Relaxed structures: PbSiP2

Biaxial strain was applied to PbSiP2 in the (0001) plane. Positive strain is tensile. Indices refer to the conventional cell of the ordered crystal (P3m1). The atoms and the rest of the lattice relaxed, so that the only stress is the imposed one.

PbSiP2 (P3m1), unstable to distortion according to a learned potential, relaxed in rev-vdW-DF2 (VASP):
{"group": "P3m1", "cell": {"a": 3.749, "c": 8.605}, "sites": [["P", "1a", 0, 0, 0.8024], ["P", "1c", "2/3", "1/3", 0.4342], ["Pb", "1c", "2/3", "1/3", 0.9793], ["Si", "1a", 0, 0, 0.5441]]}

PbSiP2 (P3m1), unstable to distortion according to a learned potential, relaxed in optB88-vdW (CP2K):
{"group": "P3m1", "cell": {"a": 3.804, "c": 8.682}, "sites": [["P", "1a", 0, 0, 0.802], ["P", "1c", "2/3", "1/3", 0.436], ["Pb", "1c", "2/3", "1/3", 0.9768], ["Si", "1a", 0, 0, 0.5452]]}

PbSiP2 (P3m1), -1.5% biaxial strain in the (0001) plane, relaxed in rev-vdW-DF2 (VASP):
{"group": "P3m1", "cell": {"a": 3.693, "c": 8.64}, "sites": [["P", "1a", 0, 0, 0.8014], ["P", "1c", "2/3", "1/3", 0.4334], ["Pb", "1c", "2/3", "1/3", 0.9808], ["Si", "1a", 0, 0, 0.5444]]}

PbSiP2 (P3m1), -1.5% biaxial strain in the (0001) plane, relaxed in optB88-vdW (CP2K):
{"group": "P3m1", "cell": {"a": 3.747, "c": 8.717}, "sites": [["P", "1a", 0, 0, 0.8009], ["P", "1c", "2/3", "1/3", 0.4356], ["Pb", "1c", "2/3", "1/3", 0.9779], ["Si", "1a", 0, 0, 0.5455]]}

PbSiP2 (P3m1), -3% biaxial strain in the (0001) plane, relaxed in rev-vdW-DF2 (VASP):
{"group": "P3m1", "cell": {"a": 3.637, "c": 8.669}, "sites": [["P", "1a", 0, 0, 0.8005], ["P", "1c", "2/3", "1/3", 0.4321], ["Pb", "1c", "2/3", "1/3", 0.9829], ["Si", "1a", 0, 0, 0.5445]]}

PbSiP2 (P3m1), -3% biaxial strain in the (0001) plane, relaxed in optB88-vdW (CP2K):
{"group": "P3m1", "cell": {"a": 3.69, "c": 8.746}, "sites": [["P", "1a", 0, 0, 0.8], ["P", "1c", "2/3", "1/3", 0.4348], ["Pb", "1c", "2/3", "1/3", 0.9796], ["Si", "1a", 0, 0, 0.5457]]}

PbSiP2 (P3m1), -4.5% biaxial strain in the (0001) plane, relaxed in rev-vdW-DF2 (VASP):
{"group": "P3m1", "cell": {"a": 3.581, "c": 8.662}, "sites": [["P", "1a", 0, 0, 0.7997], ["P", "1c", "2/3", "1/3", 0.4281], ["Pb", "1c", "2/3", "1/3", 0.9893], ["Si", "1a", 0, 0, 0.5429]]}

PbSiP2 (P3m1), -4.5% biaxial strain in the (0001) plane, relaxed in optB88-vdW (CP2K):
{"group": "P3m1", "cell": {"a": 3.633, "c": 8.764}, "sites": [["P", "1a", 0, 0, 0.799], ["P", "1c", "2/3", "1/3", 0.433], ["Pb", "1c", "2/3", "1/3", 0.9827], ["Si", "1a", 0, 0, 0.5452]]}

PbSiP2 (P3m1), -4.5% biaxial strain in the (0001) plane, other dimensions held, relaxed in rev-vdW-DF2 (VASP):
{"group": "P3m1", "cell": {"a": 3.581, "c": 8.607}, "sites": [["P", "1a", 0, 0, 0.8003], ["P", "1c", "2/3", "1/3", 0.4266], ["Pb", "1c", "2/3", "1/3", 0.9911], ["Si", "1a", 0, 0, 0.542]]}

PbSiP2 (P3m1), -4.5% biaxial strain in the (0001) plane, other dimensions held, relaxed in optB88-vdW (CP2K):
{"group": "P3m1", "cell": {"a": 3.633, "c": 8.686}, "sites": [["P", "1a", 0, 0, 0.7998], ["P", "1c", "2/3", "1/3", 0.431], ["Pb", "1c", "2/3", "1/3", 0.9852], ["Si", "1a", 0, 0, 0.5439]]}
